Relaxed structures: Pd2As

Biaxial strain was applied to Pd2As in the (001) plane. Positive strain is tensile. The atoms and the rest of the lattice relaxed, so that the only stress is the imposed one.

Pd2As (Cmc21), relaxed in PBE (VASP):
{"group": "Cmc2_1", "cell": {"a": 3.324, "b": 17.164, "c": 6.697}, "sites": [["As", "4a", 0, 0.204, 0.7317], ["As", "4a", 0, 0.4415, 0.6974], ["Pd", "4a", 0, 0.0382, 0.4905], ["Pd", "4a", 0, 0.1711, 0.1073], ["Pd", "4a", 0, 0.3256, 0.9608], ["Pd", "4a", 0, 0.4152, 0.3267]]}

Pd2As (Cmc21), -1.5% biaxial strain in the (001) plane, relaxed in r2SCAN (VASP):
{"group": "Cmc2_1", "cell": {"a": 3.354, "b": 16.629, "c": 6.669}, "sites": [["As", "4a", 0, 0.2024, 0.7288], ["As", "4a", 0, 0.4418, 0.6978], ["Pd", "4a", 0, 0.0376, 0.4908], ["Pd", "4a", 0, 0.1692, 0.1108], ["Pd", "4a", 0, 0.325, 0.9599], ["Pd", "4a", 0, 0.4145, 0.3262]]}

Pd2As (Cmc21), -1.5% biaxial strain in the (001) plane, relaxed in PBE (VASP):
{"group": "Cmc2_1", "cell": {"a": 3.276, "b": 16.902, "c": 6.811}, "sites": [["As", "4a", 0, 0.2045, 0.7296], ["As", "4a", 0, 0.4417, 0.6976], ["Pd", "4a", 0, 0.0357, 0.4974], ["Pd", "4a", 0, 0.1726, 0.106], ["Pd", "4a", 0, 0.3271, 0.957], ["Pd", "4a", 0, 0.4136, 0.3266]]}

Pd2As (Cmc21), -0.75% biaxial strain in the (001) plane, relaxed in r2SCAN (VASP):
{"group": "Cmc2_1", "cell": {"a": 3.38, "b": 16.756, "c": 6.615}, "sites": [["As", "4a", 0, 0.2014, 0.7692], ["As", "4a", 0, 0.4416, 0.8023], ["Pd", "4a", 0, 0.0396, 0.0143], ["Pd", "4a", 0, 0.1676, 0.3876], ["Pd", "4a", 0, 0.3234, 0.5379], ["Pd", "4a", 0, 0.4156, 0.1744]]}

Pd2As (Cmc21), -0.75% biaxial strain in the (001) plane, relaxed in PBE (VASP):
{"group": "Cmc2_1", "cell": {"a": 3.301, "b": 17.031, "c": 6.75}, "sites": [["As", "4a", 0, 0.2043, 0.7305], ["As", "4a", 0, 0.4416, 0.6975], ["Pd", "4a", 0, 0.0368, 0.4942], ["Pd", "4a", 0, 0.1721, 0.1064], ["Pd", "4a", 0, 0.3266, 0.9588], ["Pd", "4a", 0, 0.4143, 0.3269]]}

Pd2As (Cmc21), +0.75% biaxial strain in the (001) plane, relaxed in r2SCAN (VASP):
{"group": "Cmc2_1", "cell": {"a": 3.431, "b": 17.009, "c": 6.517}, "sites": [["As", "4a", 0, 0.1996, 0.7332], ["As", "4a", 0, 0.4414, 0.6981], ["Pd", "4a", 0, 0.0424, 0.4797], ["Pd", "4a", 0, 0.1651, 0.1144], ["Pd", "4a", 0, 0.3209, 0.9647], ["Pd", "4a", 0, 0.4175, 0.3242]]}

Pd2As (Cmc21), +0.75% biaxial strain in the (001) plane, relaxed in PBE (VASP):
{"group": "Cmc2_1", "cell": {"a": 3.35, "b": 17.288, "c": 6.645}, "sites": [["As", "4a", 0, 0.2035, 0.7327], ["As", "4a", 0, 0.4414, 0.6975], ["Pd", "4a", 0, 0.0396, 0.4869], ["Pd", "4a", 0, 0.1699, 0.1083], ["Pd", "4a", 0, 0.3245, 0.9626], ["Pd", "4a", 0, 0.4161, 0.3264]]}

Pd2As (Cmc21), +1.5% biaxial strain in the (001) plane, relaxed in r2SCAN (VASP):
{"group": "Cmc2_1", "cell": {"a": 3.457, "b": 17.136, "c": 6.471}, "sites": [["As", "4a", 0, 0.1988, 0.7662], ["As", "4a", 0, 0.4412, 0.8014], ["Pd", "4a", 0, 0.0433, 0.0218], ["Pd", "4a", 0, 0.1641, 0.3851], ["Pd", "4a", 0, 0.32, 0.5347], ["Pd", "4a", 0, 0.4182, 0.1765]]}

Pd2As (Cmc21), +1.5% biaxial strain in the (001) plane, relaxed in PBE (VASP):
{"group": "Cmc2_1", "cell": {"a": 3.375, "b": 17.417, "c": 6.6}, "sites": [["As", "4a", 0, 0.2027, 0.7658], ["As", "4a", 0, 0.4413, 0.8028], ["Pd", "4a", 0, 0.0412, 0.0168], ["Pd", "4a", 0, 0.1683, 0.3902], ["Pd", "4a", 0, 0.3231, 0.5355], ["Pd", "4a", 0, 0.4171, 0.1746]]}

Pd2As (Cmc21), +1.5% biaxial strain in the (001) plane, other dimensions held, relaxed in r2SCAN (VASP):
{"group": "Cmc2_1", "cell": {"a": 3.457, "b": 17.136, "c": 6.565}, "sites": [["As", "4a", 0, 0.198, 0.764], ["As", "4a", 0, 0.4415, 0.8035], ["Pd", "4a", 0, 0.0443, 0.0258], ["Pd", "4a", 0, 0.1631, 0.383], ["Pd", "4a", 0, 0.3191, 0.5322], ["Pd", "4a", 0, 0.4182, 0.1771]]}

Pd2As (Cmc21), +1.5% biaxial strain in the (001) plane, other dimensions held, relaxed in PBE (VASP):
{"group": "Cmc2_1", "cell": {"a": 3.375, "b": 17.417, "c": 6.695}, "sites": [["As", "4a", 0, 0.2009, 0.7609], ["As", "4a", 0, 0.4425, 0.8071], ["Pd", "4a", 0, 0.0436, 0.0242], ["Pd", "4a", 0, 0.1653, 0.3848], ["Pd", "4a", 0, 0.3202, 0.5312], ["Pd", "4a", 0, 0.4173, 0.1773]]}
